Relaxed structures: SnGe5Si2

In SnGe5Si2, every Si atom was replaced by C or Pb. Each began in the structure of SnGe5Si2, and the atoms and the lattice relaxed within its symmetry.

SnGe5Si2 (R3m), relaxed in r2SCAN (our DFT code):
{"group": "R3m", "cell": {"a": 4.052, "c": 39.751}, "sites": [["Ge", "3a", 0, 0, 0.1871], ["Ge", "3a", 0, 0, 0.249], ["Ge", "3a", 0, 0, 0.6849], ["Ge", "3a", 0, 0, 0.936], ["Ge", "3a", 0, 0, 0.9979], ["Si", "3a", 0, 0, 0.4424], ["Si", "3a", 0, 0, 0.5013], ["Sn", "3a", 0, 0, 0.7514]]}

SnGe5Si2 (R3m), relaxed in PBEsol (our DFT code):
{"group": "R3m", "cell": {"a": 4.049, "c": 39.683}, "sites": [["Ge", "3a", 0, 0, 0.0021], ["Ge", "3a", 0, 0, 0.0641], ["Ge", "3a", 0, 0, 0.3151], ["Ge", "3a", 0, 0, 0.751], ["Ge", "3a", 0, 0, 0.813], ["Si", "3a", 0, 0, 0.4986], ["Si", "3a", 0, 0, 0.5575], ["Sn", "3a", 0, 0, 0.2486]]}

SnGe5Si2 (R3m), relaxed in optB88-vdW (VASP):
{"group": "R3m", "cell": {"a": 4.122, "c": 40.351}, "sites": [["Ge", "3a", 0, 0, 0.1866], ["Ge", "3a", 0, 0, 0.2488], ["Ge", "3a", 0, 0, 0.6853], ["Ge", "3a", 0, 0, 0.9359], ["Ge", "3a", 0, 0, 0.9981], ["Si", "3a", 0, 0, 0.4425], ["Si", "3a", 0, 0, 0.501], ["Sn", "3a", 0, 0, 0.7519]]}

SnGe5Si2 (R3m), relaxed in r2SCAN+SOC (our DFT code):
{"group": "R3m", "cell": {"a": 4.052, "c": 39.745}, "sites": [["Ge", "3a", 0, 0, 0.0021], ["Ge", "3a", 0, 0, 0.064], ["Ge", "3a", 0, 0, 0.3151], ["Ge", "3a", 0, 0, 0.7509], ["Ge", "3a", 0, 0, 0.8129], ["Si", "3a", 0, 0, 0.4987], ["Si", "3a", 0, 0, 0.5576], ["Sn", "3a", 0, 0, 0.2486]]}

SnGe5Si2 (R3m), relaxed in HSE06 (our DFT code):
{"group": "R3m", "cell": {"a": 4.055, "c": 39.766}, "sites": [["Ge", "3a", 0, 0, 0.002], ["Ge", "3a", 0, 0, 0.064], ["Ge", "3a", 0, 0, 0.315], ["Ge", "3a", 0, 0, 0.751], ["Ge", "3a", 0, 0, 0.8131], ["Si", "3a", 0, 0, 0.4988], ["Si", "3a", 0, 0, 0.5577], ["Sn", "3a", 0, 0, 0.2485]]}

SnGe5Si2 (R3m), relaxed in HSE12 (our DFT code):
{"group": "R3m", "cell": {"a": 4.046, "c": 39.678}, "sites": [["Ge", "3a", 0, 0, 0.002], ["Ge", "3a", 0, 0, 0.064], ["Ge", "3a", 0, 0, 0.315], ["Ge", "3a", 0, 0, 0.751], ["Ge", "3a", 0, 0, 0.813], ["Si", "3a", 0, 0, 0.4987], ["Si", "3a", 0, 0, 0.5577], ["Sn", "3a", 0, 0, 0.2485]]}

SnGe5Si2 (R3m), relaxed in WC (SIESTA):
{"group": "R3m", "cell": {"a": 4.084, "c": 40.019}, "sites": [["Ge", "3a", 0, 0, 0.002], ["Ge", "3a", 0, 0, 0.064], ["Ge", "3a", 0, 0, 0.3149], ["Ge", "3a", 0, 0, 0.751], ["Ge", "3a", 0, 0, 0.8132], ["Si", "3a", 0, 0, 0.4987], ["Si", "3a", 0, 0, 0.5576], ["Sn", "3a", 0, 0, 0.2485]]}

SnGe5C2 (R3m), relaxed in PBEsol (our DFT code):
{"group": "R3m", "cell": {"a": 3.717, "c": 37.321}, "sites": [["C", "3a", 0, 0, 0.5084], ["C", "3a", 0, 0, 0.5494], ["Ge", "3a", 0, 0, 0.0004], ["Ge", "3a", 0, 0, 0.0654], ["Ge", "3a", 0, 0, 0.3074], ["Ge", "3a", 0, 0, 0.7584], ["Ge", "3a", 0, 0, 0.8239], ["Sn", "3a", 0, 0, 0.2368]]}

SnGe5C2 (R3m), relaxed in optB88-vdW (VASP):
{"group": "R3m", "cell": {"a": 3.808, "c": 38.016}, "sites": [["C", "3a", 0, 0, 0.5093], ["C", "3a", 0, 0, 0.5488], ["Ge", "3a", 0, 0, 0.0001], ["Ge", "3a", 0, 0, 0.0655], ["Ge", "3a", 0, 0, 0.3075], ["Ge", "3a", 0, 0, 0.7581], ["Ge", "3a", 0, 0, 0.8239], ["Sn", "3a", 0, 0, 0.2368]]}

SnGe5C2 (R3m), relaxed in HSE06 (our DFT code):
{"group": "R3m", "cell": {"a": 3.716, "c": 37.333}, "sites": [["C", "3a", 0, 0, 0.5084], ["C", "3a", 0, 0, 0.5497], ["Ge", "3a", 0, 0, 0.0003], ["Ge", "3a", 0, 0, 0.0654], ["Ge", "3a", 0, 0, 0.3078], ["Ge", "3a", 0, 0, 0.7578], ["Ge", "3a", 0, 0, 0.8234], ["Sn", "3a", 0, 0, 0.2372]]}

SnGe5Pb2 (R3m), unstable to distortion according to a learned potential, relaxed in PBEsol (our DFT code):
{"group": "R3m", "cell": {"a": 3.954, "c": 49.769}, "sites": [["Ge", "3a", 0, 0, 0.0086], ["Ge", "3a", 0, 0, 0.058], ["Ge", "3a", 0, 0, 0.3247], ["Ge", "3a", 0, 0, 0.742], ["Ge", "3a", 0, 0, 0.7908], ["Pb", "3a", 0, 0, 0.4905], ["Pb", "3a", 0, 0, 0.5639], ["Sn", "3a", 0, 0, 0.2715]]}

SnGe5Pb2 (R3m), unstable to distortion according to a learned potential, relaxed in optB88-vdW (VASP):
{"group": "R3m", "cell": {"a": 4.048, "c": 50.504}, "sites": [["Ge", "3a", 0, 0, 0.2087], ["Ge", "3a", 0, 0, 0.2579], ["Ge", "3a", 0, 0, 0.6756], ["Ge", "3a", 0, 0, 0.9419], ["Ge", "3a", 0, 0, 0.9917], ["Pb", "3a", 0, 0, 0.436], ["Pb", "3a", 0, 0, 0.5091], ["Sn", "3a", 0, 0, 0.7291]]}

SnGe5Pb2 (R3m), unstable to distortion according to a learned potential, relaxed in r2SCAN+SOC (our DFT code):
{"group": "R3m", "cell": {"a": 4.002, "c": 50.463}, "sites": [["Ge", "3a", 0, 0, 0.211], ["Ge", "3a", 0, 0, 0.2591], ["Ge", "3a", 0, 0, 0.6745], ["Ge", "3a", 0, 0, 0.9424], ["Ge", "3a", 0, 0, 0.9913], ["Pb", "3a", 0, 0, 0.4321], ["Pb", "3a", 0, 0, 0.5126], ["Sn", "3a", 0, 0, 0.727]]}

SnGe5Pb2 (R3m), unstable to distortion according to a learned potential, relaxed in HSE06 (our DFT code):
{"group": "R3m", "cell": {"a": 3.988, "c": 51.139}, "sites": [["Ge", "3a", 0, 0, 0.0088], ["Ge", "3a", 0, 0, 0.0571], ["Ge", "3a", 0, 0, 0.3257], ["Ge", "3a", 0, 0, 0.7403], ["Ge", "3a", 0, 0, 0.7879], ["Pb", "3a", 0, 0, 0.4869], ["Pb", "3a", 0, 0, 0.5692], ["Sn", "3a", 0, 0, 0.274]]}

SnGe5Pb2 (R3m), unstable to distortion according to a learned potential, relaxed in HSE12 (our DFT code):
{"group": "R3m", "cell": {"a": 3.979, "c": 51.073}, "sites": [["Ge", "3a", 0, 0, 0.2122], ["Ge", "3a", 0, 0, 0.2598], ["Ge", "3a", 0, 0, 0.6742], ["Ge", "3a", 0, 0, 0.9429], ["Ge", "3a", 0, 0, 0.9911], ["Pb", "3a", 0, 0, 0.4306], ["Pb", "3a", 0, 0, 0.5133], ["Sn", "3a", 0, 0, 0.7258]]}

SnGe5Pb2 (R3m), unstable to distortion according to a learned potential, relaxed in WC (SIESTA):
{"group": "R3m", "cell": {"a": 3.998, "c": 49.902}, "sites": [["Ge", "3a", 0, 0, 0.0084], ["Ge", "3a", 0, 0, 0.0582], ["Ge", "3a", 0, 0, 0.3244], ["Ge", "3a", 0, 0, 0.7423], ["Ge", "3a", 0, 0, 0.7916], ["Pb", "3a", 0, 0, 0.4912], ["Pb", "3a", 0, 0, 0.563], ["Sn", "3a", 0, 0, 0.2708]]}
